Relaxed structures: TiSi2GeO8

Hydrostatic pressure was applied to TiSi2GeO8. The atoms and the lattice relaxed at each pressure.

TiSi2GeO8 (P-1), at 4 GPa, relaxed in r2SCAN (VASP):
{"group": "P-1", "cell": {"a": 4.332, "b": 5.118, "c": 5.127, "alpha": 66.48, "beta": 89.45, "gamma": 89.65}, "sites": [["Ge", "1f", 0.5, 0, 0.5], ["O", "2i", 0.185, 0.1307, 0.6689], ["O", "2i", 0.2043, 0.6699, 0.1328], ["O", "2i", 0.2919, 0.1642, 0.1422], ["O", "2i", 0.3296, 0.6381, 0.6649], ["Si", "1a", 0, 0, 0], ["Si", "1e", 0.5, 0.5, 0], ["Ti", "1g", 0, 0.5, 0.5]]}

TiSi2GeO8 (P-1), at 4 GPa, relaxed in PBEsol (VASP):
{"group": "P-1", "cell": {"a": 4.337, "b": 5.123, "c": 5.135, "alpha": 66.48, "beta": 89.49, "gamma": 89.72}, "sites": [["Ge", "1f", 0.5, 0, 0.5], ["O", "2i", 0.1844, 0.1318, 0.6678], ["O", "2i", 0.2038, 0.6691, 0.1339], ["O", "2i", 0.292, 0.1641, 0.1417], ["O", "2i", 0.3289, 0.6378, 0.6647], ["Si", "1a", 0, 0, 0], ["Si", "1e", 0.5, 0.5, 0], ["Ti", "1g", 0, 0.5, 0.5]]}

TiSi2GeO8 (P-1), at 8 GPa, relaxed in r2SCAN (VASP):
{"group": "P-1", "cell": {"a": 4.312, "b": 5.092, "c": 5.102, "alpha": 66.65, "beta": 89.45, "gamma": 89.65}, "sites": [["Ge", "1f", 0.5, 0, 0.5], ["O", "2i", 0.1848, 0.1302, 0.6685], ["O", "2i", 0.2045, 0.6697, 0.1323], ["O", "2i", 0.2917, 0.1639, 0.1418], ["O", "2i", 0.33, 0.6375, 0.6644], ["Si", "1a", 0, 0, 0], ["Si", "1e", 0.5, 0.5, 0], ["Ti", "1g", 0, 0.5, 0.5]]}

TiSi2GeO8 (P-1), at 8 GPa, relaxed in PBEsol (VASP):
{"group": "P-1", "cell": {"a": 4.315, "b": 5.096, "c": 5.108, "alpha": 66.66, "beta": 89.48, "gamma": 89.72}, "sites": [["Ge", "1f", 0.5, 0, 0.5], ["O", "2i", 0.1842, 0.1311, 0.6674], ["O", "2i", 0.204, 0.6689, 0.1333], ["O", "2i", 0.2918, 0.1638, 0.1413], ["O", "2i", 0.3293, 0.6372, 0.6641], ["Si", "1a", 0, 0, 0], ["Si", "1e", 0.5, 0.5, 0], ["Ti", "1g", 0, 0.5, 0.5]]}

TiSi2GeO8 (P-1), at 12 GPa, relaxed in r2SCAN (VASP):
{"group": "P-1", "cell": {"a": 4.293, "b": 5.068, "c": 5.078, "alpha": 66.81, "beta": 89.44, "gamma": 89.65}, "sites": [["Ge", "1f", 0.5, 0, 0.5], ["O", "2i", 0.1844, 0.1295, 0.6681], ["O", "2i", 0.2045, 0.6694, 0.1317], ["O", "2i", 0.2917, 0.1635, 0.1414], ["O", "2i", 0.3306, 0.6369, 0.6638], ["Si", "1a", 0, 0, 0], ["Si", "1e", 0.5, 0.5, 0], ["Ti", "1g", 0, 0.5, 0.5]]}

TiSi2GeO8 (P-1), at 12 GPa, relaxed in PBEsol (VASP):
{"group": "P-1", "cell": {"a": 4.296, "b": 5.069, "c": 5.082, "alpha": 66.85, "beta": 89.47, "gamma": 89.71}, "sites": [["Ge", "1f", 0.5, 0, 0.5], ["O", "2i", 0.1835, 0.1303, 0.6667], ["O", "2i", 0.2037, 0.6685, 0.1325], ["O", "2i", 0.2922, 0.1633, 0.1407], ["O", "2i", 0.3302, 0.6364, 0.6634], ["Si", "1a", 0, 0, 0], ["Si", "1e", 0.5, 0.5, 0], ["Ti", "1g", 0, 0.5, 0.5]]}

TiSi2GeO8 (P-1), at 16 GPa, relaxed in r2SCAN (VASP):
{"group": "P-1", "cell": {"a": 4.277, "b": 5.044, "c": 5.054, "alpha": 66.97, "beta": 89.44, "gamma": 89.65}, "sites": [["Ge", "1f", 0.5, 0, 0.5], ["O", "2i", 0.1837, 0.1287, 0.6675], ["O", "2i", 0.2041, 0.669, 0.131], ["O", "2i", 0.2921, 0.1631, 0.1409], ["O", "2i", 0.3314, 0.6362, 0.6631], ["Si", "1a", 0, 0, 0], ["Si", "1e", 0.5, 0.5, 0], ["Ti", "1g", 0, 0.5, 0.5]]}

TiSi2GeO8 (P-1), at 16 GPa, relaxed in PBEsol (VASP):
{"group": "P-1", "cell": {"a": 4.281, "b": 5.043, "c": 5.056, "alpha": 67.03, "beta": 89.47, "gamma": 89.71}, "sites": [["Ge", "1f", 0.5, 0, 0.5], ["O", "2i", 0.1824, 0.1293, 0.666], ["O", "2i", 0.203, 0.668, 0.1316], ["O", "2i", 0.2929, 0.1627, 0.14], ["O", "2i", 0.3314, 0.6355, 0.6625], ["Si", "1a", 0, 0, 0], ["Si", "1e", 0.5, 0.5, 0], ["Ti", "1g", 0, 0.5, 0.5]]}
